Relaxed structures: CoAgCuPd

Biaxial strain was applied to CoAgCuPd in the (0001) plane. Positive strain is tensile. The atoms and the rest of the lattice relaxed, so that the only stress is the imposed one.

CoAgCuPd (P3m1), +0.8% biaxial strain in the (0001) plane, spin-polarized, relaxed in PBEsol (VASP):
{"group": "P3m1", "cell": {"a": 4.853, "c": 8.785}, "sites": [["Ag", "1a", 0, 0, 0.596], ["Ag", "1a", 0, 0, 0.8988], ["Ag", "1b", "1/3", "2/3", 0.7513], ["Co", "3d", 0.5008, 0.0016, 0.4901], ["Cu", "3d", 0.5003, 0.0007, 0.0095], ["Pd", "1b", "1/3", "2/3", 0.2525], ["Pd", "1c", "2/3", "1/3", 0.2532], ["Pd", "1c", "2/3", "1/3", 0.7494]]}

CoAgCuPd (P3m1), +1.6% biaxial strain in the (0001) plane, spin-polarized, relaxed in PBEsol (VASP):
{"group": "P3m1", "cell": {"a": 4.891, "c": 8.724}, "sites": [["Ag", "1a", 0, 0, 0.5941], ["Ag", "1a", 0, 0, 0.9002], ["Ag", "1b", "1/3", "2/3", 0.7514], ["Co", "3d", 0.501, 0.002, 0.4907], ["Cu", "3d", 0.5004, 0.0007, 0.0089], ["Pd", "1b", "1/3", "2/3", 0.2528], ["Pd", "1c", "2/3", "1/3", 0.2531], ["Pd", "1c", "2/3", "1/3", 0.7497]]}

CoAgCuPd (P3m1), +2.4% biaxial strain in the (0001) plane, spin-polarized, relaxed in PBEsol (VASP):
{"group": "P3m1", "cell": {"a": 4.93, "c": 8.664}, "sites": [["Ag", "1b", "1/3", "2/3", 0.5922], ["Ag", "1b", "1/3", "2/3", 0.9017], ["Ag", "1c", "2/3", "1/3", 0.7514], ["Co", "3d", 0.3307, 0.1654, 0.4912], ["Cu", "3d", 0.3326, 0.1663, 0.0084], ["Pd", "1a", 0, 0, 0.2529], ["Pd", "1a", 0, 0, 0.75], ["Pd", "1c", "2/3", "1/3", 0.2531]]}

CoAgCuPd (P3m1), +2.4% biaxial strain in the (0001) plane, other dimensions held, spin-polarized, relaxed in PBEsol (VASP):
{"group": "P3m1", "cell": {"a": 4.93, "c": 8.849}, "sites": [["Ag", "1b", "1/3", "2/3", 0.5946], ["Ag", "1b", "1/3", "2/3", 0.899], ["Ag", "1c", "2/3", "1/3", 0.7513], ["Co", "3d", 0.3311, 0.1655, 0.4904], ["Cu", "3d", 0.3326, 0.1663, 0.0092], ["Pd", "1a", 0, 0, 0.2536], ["Pd", "1a", 0, 0, 0.7493], ["Pd", "1c", "2/3", "1/3", 0.2533]]}
